Relaxed structures: WO3

One point defect at a time was put into strained WO3: O vacancy (next to 2 W); W vacancy. The perfect cell has 32 atoms. Its lattice was held, and the atoms relaxed.

WO3 (P4/nmm), under -1% of biaxial strain in the (001) plane, relaxed in PBEsol (Quantum ESPRESSO):
{"group": "P4/nmm", "origin": 2, "cell": {"a": 5.284, "c": 3.956}, "sites": [["O", "2c", 0.25, 0.25, 0.485], ["O", "4d", 0, 0, 0], ["W", "2c", 0.25, 0.25, 0.9298]]}

A neutral O vacancy (next to 2 W) in WO3 (P4/nmm), under -1% of biaxial strain in the (001) plane, 32-atom cell, relaxed in PBEsol (Quantum ESPRESSO):
{"group": "C2/m", "cell": {"a": 7.913, "b": 14.946, "c": 8.456, "beta": 117.9}, "sites": [["O", "2a", 0, 0, 0], ["O", "4f", 0.25, 0.25, 0.5], ["O", "4g", 0, 0.2458, 0], ["O", "4i", 0.117, 0.5, 0.7496], ["O", "4i", 0.1335, 0, 0.7686], ["O", "4i", 0.2284, 0, 0.4956], ["O", "8j", 0.1034, 0.3793, 0.2255], ["O", "8j", 0.1257, 0.1245, 0.2529], ["O", "8j", 0.134, 0.2478, 0.7496], ["W", "4i", 0.1524, 0, 0.2424], ["W", "4i", 0.1631, 0.5, 0.269], ["W", "8j", 0.0891, 0.2488, 0.2487]]}
